Crystal record: Li2WFe3O8 (Cc)

The starting structure is Materials Project mp-1177969.

VASP relaxed the atoms and the lattice in PBE+U, with PBE PAW potentials (Li_sv, O, Fe_pv, W_sv), a 520 eV cutoff, Gaussian smearing of 0.05 eV, U = 5.3 eV on Fe d, U = 6.2 eV on W d and 5×5×2 k-points along the computed cell's own vectors. r2SCAN was run once at that geometry, with no U, from the same starting spins. The spins are collinear and spin–orbit coupling is left out, so no moment has an orbital part. An atom's moment is the part within a sphere round it, so the atoms' moments needn't add up to the cell's. In a test, such moments on V to Ni lay typically 0.2 to 0.4 μB from measured ordered moments. In a test, a search of spin orders like the one below ended with antiparallel spins for three in four known antiferromagnets, and with parallel ones for seven in eight ferromagnets.

Computing times, on virtual CPUs of a shared server
Method | k-points | Work | Runs | Total CPU time
PBE+U (VASP) | 5×5×2 | 1 cell of 28 atoms, relaxed | 7 | 10 h
r2SCAN (VASP) | 5×5×2 | 1 cell of 28 atoms, fixed geometry | 1 | 1.8 h
A total includes any relaxation, mostly from another method's geometry, and further runs for band edges, spin states, other properties or references, whose cells and meshes can differ.

The PBE+U formation energy is against the pure elements, each relaxed by the same method but with no U on Fe or W. It includes the fitted corrections of Wang et al. (2021) that the Materials Project uses: −0.687 eV for each O, −2.256 eV for each Fe and −4.438 eV for each W. In a test on known compounds, such values lay typically 0.05 eV per atom from measured enthalpies, and over 0.18 in one case of ten. It doesn't show whether the crystal is stable against other compounds.

The crystal is monoclinic, Cc (No. 9), with a = 6.009 Å, b = 10.434 Å, c = 9.800 Å, β = 90.8°. These and the sites are of the conventional cell, and the computed one has 28 atoms.

Element | Site | Position | Spin moment in PBE+U (μB) | Spin moment in r2SCAN (μB)
Li | 4a | 0.4944, 0.1645, 0.9106 | 0.00 | 0.00
Li | 4a | 0.0038, 0.0009, 0.9855 | 0.00 | 0.00
O | 4a | 0.2484, 0.4071, 0.0816 | −0.03 | −0.01
O | 4a | 0.4854, 0.0220, 0.3568 | 0.11 | 0.15
O | 4a | 0.4895, 0.1675, 0.1117 | 0.03 | 0.06
O | 4a | 0.0072, 0.0039, 0.7978 | 0.02 | 0.05
O | 4a | 0.2619, 0.0918, 0.5914 | −0.01 | −0.02
O | 4a | 0.2130, 0.7462, 0.3537 | −0.07 | −0.06
O | 4a | 0.2774, 0.2422, 0.3486 | 0.01 | 0.01
O | 4a | 0.0078, 0.1719, 0.0864 | 0.06 | 0.09
Fe | 4a | 0.2457, 0.5834, 0.2118 | 3.71 | 3.76
Fe | 4a | 0.2556, 0.0862, 0.2171 | 4.27 | 4.00
Fe | 4a | 0.0054, 0.1724, 0.7145 | −4.26 | −4.03
W | 4a | 0.0046, 0.6690, 0.4862 | 0.05 | 0.01

Property | Method and value
Net spin moment of the 28-atom cell | PBE+U gives 8.00 μB, r2SCAN gives 8.23 μB
Formation energy | PBE+U gives −1.993 eV/atom
Volume | PBE+U gives 10.97 Å³ per atom

In PBE+U the state given has antiparallel spins that don't cancel, and a gap at the computed k-points. Its spins started with sizes of 5 μB on Fe. The crystal was first relaxed from a start with parallel spins, and two other patterns of signs were then tried at that geometry. The lower lay 30 meV per atom of Fe below the first state, so it was relaxed in its turn and is the one given. The first had parallel spins, with a net moment of 28.00 μB for this cell. An order that wasn't tried may lie lower. The relaxation kept the symmetry of the atoms and their starting spins. Any distortions of under 0.02 Å were then averaged out.